Relaxed structures: RhSnTe

In RhSnTe, every Rh atom was replaced by Co or Ir. Each began in the structure of RhSnTe, and the atoms and the lattice relaxed within its symmetry.

CoSnTe (P21/c), relaxed in PBEsol (VASP):
{"group": "P2_1/c", "cell": {"a": 6.482, "b": 6.35, "c": 6.555, "beta": 117.76}, "sites": [["Co", "4e", 0.2396, 0.5078, 0.7203], ["Sn", "4e", 0.148, 0.1588, 0.841], ["Te", "4e", 0.3486, 0.6334, 0.1293]]}

IrSnTe (P21/c), relaxed in PBEsol (VASP):
{"group": "P2_1/c", "cell": {"a": 6.64, "b": 6.597, "c": 6.787, "beta": 115.82}, "sites": [["Ir", "4e", 0.2344, 0.5043, 0.7102], ["Sn", "4e", 0.1525, 0.1519, 0.8302], ["Te", "4e", 0.3443, 0.6278, 0.1228]]}

CoSnTe (P21/c), held on the lattice of RhSnTe, relaxed in r2SCAN (VASP):
{"group": "P2_1/c", "cell": {"a": 6.725, "b": 6.644, "c": 6.817, "beta": 116.91}, "sites": [["Co", "4e", 0.2408, 0.5033, 0.725], ["Sn", "4e", 0.1465, 0.1574, 0.8458], ["Te", "4e", 0.348, 0.6305, 0.1306]]}

CoSnTe (P21/c), held on the lattice of RhSnTe, relaxed in PBEsol (VASP):
{"group": "P2_1/c", "cell": {"a": 6.658, "b": 6.59, "c": 6.766, "beta": 117.18}, "sites": [["Co", "4e", 0.241, 0.5057, 0.7226], ["Sn", "4e", 0.1462, 0.1599, 0.845], ["Te", "4e", 0.3491, 0.6331, 0.1276]]}
